Relaxed structures: Pb2Sn3HgTe6

In Pb2Sn3HgTe6, one Pb atom in 6 was replaced by Ga or Sb. All runs used one cell of 36 atoms, in which the atoms and the lattice relaxed.

Pb2Sn3HgTe6 (P-1), relaxed in r2SCAN+rVV10 (our DFT code):
{"group": "P-1", "cell": {"a": 4.466, "b": 8.921, "c": 10.088, "alpha": 102.76, "beta": 102.76, "gamma": 90.08}, "sites": [["Hg", "1a", 0, 0, 0], ["Pb", "2i", 0.335, 0.6671, 0.6695], ["Sn", "1c", 0, 0.5, 0], ["Sn", "2i", 0.3309, 0.1634, 0.6619], ["Te", "2i", 0.1636, 0.5885, 0.3274], ["Te", "2i", 0.1685, 0.0793, 0.3375], ["Te", "2i", 0.4973, 0.2461, 0.9985]]}

Pb2Sn3HgTe6 (P-1), relaxed in HSE06 (our DFT code):
{"group": "P-1", "cell": {"a": 4.49, "b": 8.942, "c": 10.145, "alpha": 102.67, "beta": 102.75, "gamma": 90.04}, "sites": [["Hg", "1a", 0, 0, 0], ["Pb", "2i", 0.3341, 0.6664, 0.6689], ["Sn", "1c", 0, 0.5, 0], ["Sn", "2i", 0.3305, 0.1631, 0.661], ["Te", "2i", 0.1636, 0.5885, 0.3268], ["Te", "2i", 0.1695, 0.0799, 0.3385], ["Te", "2i", 0.4998, 0.244, 0.9994]]}

Pb2Sn3HgTe6 (P-1), relaxed in HISS (our DFT code):
{"group": "P-1", "cell": {"a": 4.477, "b": 8.916, "c": 10.127, "alpha": 102.66, "beta": 102.74, "gamma": 90.07}, "sites": [["Hg", "1a", 0, 0, 0], ["Pb", "2i", 0.3344, 0.6664, 0.6694], ["Sn", "1c", 0, 0.5, 0], ["Sn", "2i", 0.3304, 0.1629, 0.6607], ["Te", "2i", 0.1636, 0.5883, 0.3268], ["Te", "2i", 0.1698, 0.0802, 0.3392], ["Te", "2i", 0.4997, 0.2421, 0]]}

Ga substituting for Pb in Pb2Sn3HgTe6 (P-1), 1 in 6, relaxed in r2SCAN (our DFT code):
36
Lattice="2.0046 4.4693 -8.6776 -9.8959 -2.2368 0.0062 -2.0043 8.9503 8.6836" pbc="T T T"
Te 1.491 6.689 -6.519
Pb -5.252 4.454 -5.763
Te -2.087 4.367 -5.004
Sn -8.815 2.239 -4.301
Sn 0.998 8.935 -4.327
Te -5.8 2.225 -3.554
Te -5.832 6.699 -3.551
Ga -2.459 2.25 -2.87
Pb -2.588 6.676 -2.866
Te 0.41 2.23 -2.146
Te -9.381 4.476 -2.125
Te 0.495 11.196 -2.139
Sn -6.27 0.016 -1.441
Sn -6.174 4.449 -1.407
Sn -6.214 8.949 -1.413
Te -3.225 0.099 -0.797
Te -3.171 4.38 -0.719
Te -3.199 8.956 -0.687
Hg -0.085 0.004 -0.017
Hg -0.022 4.464 0.012
Hg -0.014 8.956 0.003
Te -6.707 2.226 0.709
Te -6.678 6.701 0.702
Te -6.691 11.195 0.69
Sn -3.664 6.709 1.416
Sn -3.676 11.254 1.377
Sn -3.679 2.172 1.468
Te -0.505 6.706 2.135
Te -0.502 11.197 2.13
Pb -7.293 4.471 2.898
Pb -7.281 8.959 2.888
Te -4.061 4.467 3.576
Te -4.079 9.042 3.612
Sn -1.049 8.957 4.329
Te -7.851 6.725 5.109
Pb -4.62 6.743 5.766

Ga substituting for Pb in Pb2Sn3HgTe6 (P-1), 1 in 6, relaxed in PBEsol (our DFT code):
36
Lattice="1.9782 4.4142 -8.5816 -9.7052 -2.2111 0.0191 -1.974 8.8341 8.5856" pbc="T T T"
Pb -5.138 4.397 -5.689
Te -2.01 4.307 -4.932
Sn -8.711 6.615 -4.263
Sn -8.644 2.198 -4.245
Te -5.578 2.195 -3.491
Te -5.69 6.616 -3.501
Ga -2.521 2.213 -2.836
Pb -2.532 6.586 -2.817
Te 0.402 2.208 -2.122
Te -9.162 4.415 -2.075
Te -9.193 8.842 -2.086
Sn -6.187 0.012 -1.423
Sn -6.052 4.391 -1.382
Sn -6.092 8.836 -1.39
Te -3.127 0.096 -0.771
Te -3.062 4.317 -0.69
Te -3.083 8.845 -0.666
Hg -0.087 0.008 -0.028
Hg -0.016 4.405 0.003
Hg -0.001 8.84 -0.004
Te -6.623 2.198 0.696
Te -6.605 6.614 0.682
Te -6.622 11.052 0.672
Sn -3.594 6.627 1.416
Sn -3.601 11.111 1.362
Sn -3.606 2.134 1.469
Te -0.504 2.191 2.118
Te -0.512 6.619 2.094
Te -0.51 11.053 2.089
Pb -7.147 4.413 2.876
Pb -7.138 8.84 2.862
Te -3.993 4.404 3.544
Te -4.017 8.934 3.573
Sn -1.028 8.847 4.277
Te -7.698 6.636 5.059
Pb -4.54 6.66 5.705

Ga substituting for Pb in Pb2Sn3HgTe6 (P-1), 1 in 6, relaxed in LDA (CP2K):
36
Lattice="1.9597 4.3805 -8.5185 -9.6248 -2.1932 0.0171 -1.9552 8.7589 8.5185" pbc="T T T"
Pb -5.097 4.365 -5.65
Te -2.012 4.294 -4.908
Sn -8.572 2.182 -4.219
Sn -8.643 6.559 -4.237
Te -5.55 2.181 -3.481
Te -5.642 6.564 -3.493
Ga -2.502 2.197 -2.83
Pb -2.515 6.536 -2.807
Te 0.41 2.194 -2.106
Te -9.11 4.38 -2.067
Te -9.131 8.767 -2.08
Sn -6.116 0.009 -1.412
Sn -5.998 4.358 -1.377
Sn -6.032 8.762 -1.385
Te -3.089 0.078 -0.754
Te -3.045 4.303 -0.696
Te -3.059 8.769 -0.674
Hg -0.064 0.006 -0.028
Hg -0.011 4.369 0.006
Hg 0.006 8.763 -0.007
Te -6.572 2.181 0.699
Te -6.554 6.562 0.688
Te -6.567 10.957 0.678
Sn -3.573 11.014 1.35
Sn -3.57 6.57 1.404
Sn -3.582 2.123 1.453
Te -0.493 2.171 2.104
Te -0.497 6.564 2.081
Te -0.489 10.958 2.075
Pb -7.074 8.763 2.84
Pb -7.085 4.376 2.852
Te -3.976 4.37 3.527
Te -3.992 8.843 3.556
Sn -1.018 8.772 4.245
Te -7.622 6.577 5.008
Pb -4.501 6.601 5.659

Sb substituting for Pb in Pb2Sn3HgTe6 (P-1), 1 in 6, relaxed in r2SCAN (our DFT code) (doubtful: the cells may differ in a second way, such as a distortion that only some of them made, so their differences needn't come from the stated change):
36
Lattice="2.0261 4.5236 -8.7629 -9.9354 -2.2557 0.0257 -2.0168 8.9701 8.7253" pbc="T T T"
Pb -5.32 4.511 -5.835
Te -2.109 4.429 -5.055
Sn -8.838 2.286 -4.389
Te -5.845 2.256 -3.558
Te -5.877 6.746 -3.567
Sb -2.428 2.249 -3.051
Pb -2.579 6.775 -2.945
Te 0.365 2.254 -2.198
Te 0.49 6.777 -2.181
Sn -6.199 0.018 -1.407
Sn -6.249 4.502 -1.431
Sn -6.247 8.998 -1.43
Te -3.264 0.051 -0.727
Te -3.227 4.458 -0.67
Te -3.247 8.989 -0.687
Hg -9.81 2.29 -0.019
Hg -9.832 6.749 -0.02
Hg -9.827 11.191 0.028
Te -6.751 2.237 0.744
Te -6.731 6.735 0.732
Te -6.726 11.243 0.71
Sn -3.662 11.262 1.342
Sn -3.676 2.273 1.394
Sn -3.666 6.698 1.36
Te -0.55 2.202 2.143
Te -0.546 6.707 2.149
Te -0.533 11.2 2.115
Pb -7.329 4.489 2.918
Pb -7.342 8.993 2.894
Te -4.131 4.478 3.62
Te -4.132 9.064 3.652
Sn -10.927 2.242 4.374
Sn -10.897 6.682 4.356
Te -7.911 6.732 5.176
Pb -4.605 6.721 5.815
Te -1.547 6.757 6.561

Sb substituting for Pb in Pb2Sn3HgTe6 (P-1), 1 in 6, relaxed in PBEsol (our DFT code):
36
Lattice="1.9692 4.4564 -8.6354 -9.7432 -2.2277 0.0024 -1.9561 8.8521 8.6072" pbc="T T T"
Pb -5.22 4.445 -5.771
Te -2.033 4.375 -5.015
Sn -8.723 2.23 -4.32
Te -5.713 6.654 -3.556
Te -5.643 2.219 -3.54
Sb -2.531 2.237 -2.861
Pb -2.551 6.666 -2.882
Te 0.389 2.225 -2.131
Te -9.216 4.455 -2.127
Te -9.242 8.894 -2.135
Sn -6.143 0.002 -1.41
Sn -6.128 4.434 -1.427
Sn -6.133 8.871 -1.437
Te -3.144 0.061 -0.763
Te -3.079 4.366 -0.709
Te -3.112 8.874 -0.7
Hg -9.697 2.232 -0.001
Hg 0.007 8.872 -0.02
Hg -9.709 11.052 0.006
Te -6.623 2.209 0.68
Te -6.61 6.644 0.664
Te -6.597 11.09 0.652
Sn -3.613 2.2 1.428
Sn -3.609 6.662 1.398
Sn -3.59 11.093 1.369
Te -0.517 2.177 2.11
Te -0.514 6.628 2.096
Te -0.508 11.068 2.085
Pb -7.188 8.858 2.839
Pb -7.19 4.426 2.86
Te -4.005 4.42 3.525
Te -4.02 8.923 3.543
Sn -10.715 2.202 4.305
Sn -10.715 6.616 4.297
Te -7.702 6.645 5.062
Pb -4.528 6.631 5.73

Sb substituting for Pb in Pb2Sn3HgTe6 (P-1), 1 in 6, relaxed in r2SCAN+rVV10 (our DFT code):
36
Lattice="1.985 4.4873 -8.692 -9.8223 -2.2428 0.0023 -1.9711 8.9083 8.6611" pbc="T T T"
Te 1.462 6.673 -6.557
Pb -5.265 4.474 -5.808
Te -2.059 4.399 -5.043
Sn -8.784 2.255 -4.353
Te -5.721 2.231 -3.568
Te -5.771 6.694 -3.579
Sb -2.508 2.259 -2.898
Pb -2.565 6.717 -2.909
Te 0.369 2.239 -2.154
Te -9.303 4.488 -2.155
Te 0.492 11.192 -2.166
Sn -6.169 0.009 -1.415
Sn -6.178 4.462 -1.44
Sn -6.186 8.931 -1.444
Te -3.194 0.056 -0.771
Te -3.125 4.393 -0.715
Te -3.165 8.929 -0.71
Hg -9.761 2.261 0
Hg -9.803 6.692 -0.019
Hg -9.77 11.115 0.013
Te -6.664 2.221 0.692
Te -6.642 6.681 0.676
Te -6.635 11.159 0.661
Sn -3.637 2.229 1.42
Sn -3.634 6.702 1.395
Sn -3.616 11.161 1.375
Te -0.516 6.677 2.124
Te -0.51 11.133 2.111
Pb -7.249 4.456 2.878
Pb -7.247 8.917 2.856
Te -4.039 4.444 3.548
Te -4.052 8.975 3.564
Sn -10.799 2.216 4.331
Sn -10.797 6.653 4.323
Te -7.777 6.684 5.095
Pb -4.56 6.673 5.766

Sb substituting for Pb in Pb2Sn3HgTe6 (P-1), 1 in 6, relaxed in HSE06 (our DFT code) (doubtful: the cells may differ in a second way, such as a distortion that only some of them made, so their differences needn't come from the stated change):
36
Lattice="2.0522 4.5143 -8.7446 -9.9525 -2.249 0.0524 -2.0436 8.9425 8.7022" pbc="T T T"
Pb -5.309 4.496 -5.789
Te -2.148 4.409 -5.021
Sn -8.838 2.285 -4.376
Te -5.887 2.254 -3.524
Te -5.919 6.727 -3.538
Sb -2.41 2.237 -3.065
Pb -2.571 6.762 -2.924
Te 0.339 2.247 -2.194
Te 0.453 6.762 -2.164
Sn -6.21 0.015 -1.378
Sn -6.255 4.496 -1.39
Sn -6.248 8.974 -1.397
Te -3.301 0.053 -0.706
Te -3.289 8.96 -0.669
Te -3.273 4.451 -0.646
Hg -9.704 2.298 -0.032
Hg -9.708 6.753 -0.027
Hg -9.75 11.159 0.049
Te -6.761 11.212 0.736
Te -6.781 2.222 0.775
Te -6.762 6.721 0.767
Sn -3.635 11.24 1.334
Sn -3.635 2.266 1.402
Sn -3.617 6.663 1.37
Te -0.583 2.186 2.094
Te -0.58 6.665 2.102
Te -0.565 11.156 2.058
Pb -7.321 4.476 2.939
Pb -7.36 8.977 2.919
Te -4.196 4.464 3.633
Te -4.194 9.056 3.674
Sn -10.912 6.652 4.346
Sn -10.94 2.248 4.373
Te -7.972 6.708 5.182
Pb -4.623 6.699 5.816
Te -1.599 6.746 6.544

Sb substituting for Pb in Pb2Sn3HgTe6 (P-1), 1 in 6, relaxed in LDA (CP2K):
36
Lattice="1.955 4.4158 -8.569 -9.6645 -2.2056 0.0053 -1.9458 8.7773 8.5431" pbc="T T T"
Pb -5.181 4.409 -5.722
Te -2.028 4.36 -4.99
Sn -8.66 2.216 -4.291
Te -5.615 2.199 -3.525
Te -5.661 6.596 -3.538
Pb -2.534 6.613 -2.866
Sb -2.504 2.215 -2.848
Te 0.406 2.209 -2.116
Te -9.161 4.417 -2.109
Te 0.483 11.021 -2.12
Sn -6.07 0 -1.392
Sn -6.077 4.399 -1.415
Sn -6.074 8.796 -1.42
Te -3.108 0.04 -0.74
Te -3.064 4.354 -0.705
Te -3.087 8.796 -0.705
Hg -9.636 2.21 0
Hg -9.657 6.589 -0.013
Hg -9.637 10.967 0.001
Te -6.573 2.191 0.689
Te -6.562 6.587 0.677
Te -6.55 10.991 0.667
Sn -3.597 2.194 1.411
Sn -3.589 6.601 1.389
Sn -3.576 10.99 1.37
Te -0.499 2.164 2.095
Te -0.497 6.575 2.084
Te -0.491 10.973 2.075
Pb -7.132 4.389 2.845
Pb -7.133 8.781 2.83
Te -3.988 4.384 3.514
Te -3.996 8.824 3.523
Sn -10.633 2.186 4.276
Sn -10.627 6.562 4.266
Te -7.632 6.586 5.017
Pb -4.491 6.573 5.692
